Relaxed structures: CsCdF3

In CsCdF3, every F atom was replaced by H or Br. Each began in the structure of CsCdF3, and the atoms and the lattice relaxed within its symmetry.

CsCdF3 (Pm-3m), relaxed in PW91 (GPAW):
{"group": "Pm-3m", "cell": {"a": 4.535}, "sites": [["Cd", "1b", 0.5, 0.5, 0.5], ["Cs", "1a", 0, 0, 0], ["F", "3c", 0, 0.5, 0.5]]}

CsCdF3 (Pm-3m), relaxed in SCAN (GPAW):
{"group": "Pm-3m", "cell": {"a": 4.464}, "sites": [["Cd", "1b", 0.5, 0.5, 0.5], ["Cs", "1a", 0, 0, 0], ["F", "3c", 0, 0.5, 0.5]]}

CsCdF3 (Pm-3m), relaxed in PBE+D3 (CP2K):
{"group": "Pm-3m", "cell": {"a": 4.555}, "sites": [["Cd", "1b", 0.5, 0.5, 0.5], ["Cs", "1a", 0, 0, 0], ["F", "3c", 0, 0.5, 0.5]]}

CsCdH3 (Pm-3m), unstable to distortion according to a learned potential, relaxed in r2SCAN (VASP):
{"group": "Pm-3m", "cell": {"a": 4.302}, "sites": [["Cd", "1b", 0.5, 0.5, 0.5], ["Cs", "1a", 0, 0, 0], ["H", "3c", 0, 0.5, 0.5]]}

CsCdH3 (Pm-3m), unstable to distortion according to a learned potential, relaxed in PBEsol (Quantum ESPRESSO):
{"group": "Pm-3m", "cell": {"a": 4.233}, "sites": [["Cd", "1b", 0.5, 0.5, 0.5], ["Cs", "1a", 0, 0, 0], ["H", "3c", 0, 0.5, 0.5]]}

CsCdH3 (Pm-3m), unstable to distortion according to a learned potential, relaxed in PW91 (GPAW):
{"group": "Pm-3m", "cell": {"a": 4.314}, "sites": [["Cd", "1b", 0.5, 0.5, 0.5], ["Cs", "1a", 0, 0, 0], ["H", "3c", 0, 0.5, 0.5]]}

CsCdH3 (Pm-3m), unstable to distortion according to a learned potential, relaxed in SCAN (GPAW):
{"group": "Pm-3m", "cell": {"a": 4.283}, "sites": [["Cd", "1b", 0.5, 0.5, 0.5], ["Cs", "1a", 0, 0, 0], ["H", "3c", 0, 0.5, 0.5]]}

CsCdH3 (Pm-3m), unstable to distortion according to a learned potential, relaxed in PBE+D3 (CP2K):
{"group": "Pm-3m", "cell": {"a": 4.301}, "sites": [["Cd", "1b", 0.5, 0.5, 0.5], ["Cs", "1a", 0, 0, 0], ["H", "3c", 0, 0.5, 0.5]]}

CsCdBr3 (Pm-3m), relaxed in r2SCAN (VASP):
{"group": "Pm-3m", "cell": {"a": 5.549}, "sites": [["Br", "3c", 0, 0.5, 0.5], ["Cd", "1b", 0.5, 0.5, 0.5], ["Cs", "1a", 0, 0, 0]]}

CsCdBr3 (Pm-3m), relaxed in PW91 (GPAW):
{"group": "Pm-3m", "cell": {"a": 5.601}, "sites": [["Br", "3c", 0, 0.5, 0.5], ["Cd", "1b", 0.5, 0.5, 0.5], ["Cs", "1a", 0, 0, 0]]}

CsCdBr3 (Pm-3m), relaxed in PBE+D3 (CP2K):
{"group": "Pm-3m", "cell": {"a": 5.575}, "sites": [["Br", "3c", 0, 0.5, 0.5], ["Cd", "1b", 0.5, 0.5, 0.5], ["Cs", "1a", 0, 0, 0]]}
